Relaxed structures: SnPb2S3

Biaxial strain was applied to SnPb2S3 in the (001) plane. Positive strain is tensile. Indices refer to the conventional cell of the ordered crystal (Immm). On the cubic axes of the simpler crystal in which Pb and Sn aren't told apart, (001) is of the type {110}. The atoms and the rest of the lattice relaxed, so that the only stress is the imposed one.

SnPb2S3 (Immm), +1.5% biaxial strain in the (001) plane, relaxed in PBEsol (VASP):
{"group": "Immm", "cell": {"a": 4.194, "b": 5.938, "c": 12.268}, "sites": [["Pb", "4i", 0, 0, 0.3325], ["S", "2d", 0, 0.5, 0], ["S", "4j", 0, 0.5, 0.3385], ["Sn", "2a", 0, 0, 0]]}

SnPb2S3 (Immm), +3% biaxial strain in the (001) plane, relaxed in PBEsol (VASP):
{"group": "Immm", "cell": {"a": 4.256, "b": 6.025, "c": 12.135}, "sites": [["Pb", "4i", 0, 0, 0.3325], ["S", "2d", 0, 0.5, 0], ["S", "4j", 0, 0.5, 0.3382], ["Sn", "2a", 0, 0, 0]]}

SnPb2S3 (Immm), +4.5% biaxial strain in the (001) plane, relaxed in PBEsol (VASP):
{"group": "Immm", "cell": {"a": 4.318, "b": 6.113, "c": 12.008}, "sites": [["Pb", "4i", 0, 0, 0.3325], ["S", "2d", 0, 0.5, 0], ["S", "4j", 0, 0.5, 0.338], ["Sn", "2a", 0, 0, 0]]}

SnPb2S3 (Immm), +4.5% biaxial strain in the (001) plane, other dimensions held, relaxed in PBEsol (VASP):
{"group": "Immm", "cell": {"a": 4.318, "b": 6.113, "c": 12.408}, "sites": [["Pb", "4i", 0, 0, 0.3329], ["S", "2d", 0, 0.5, 0], ["S", "4j", 0, 0.5, 0.338], ["Sn", "2a", 0, 0, 0]]}
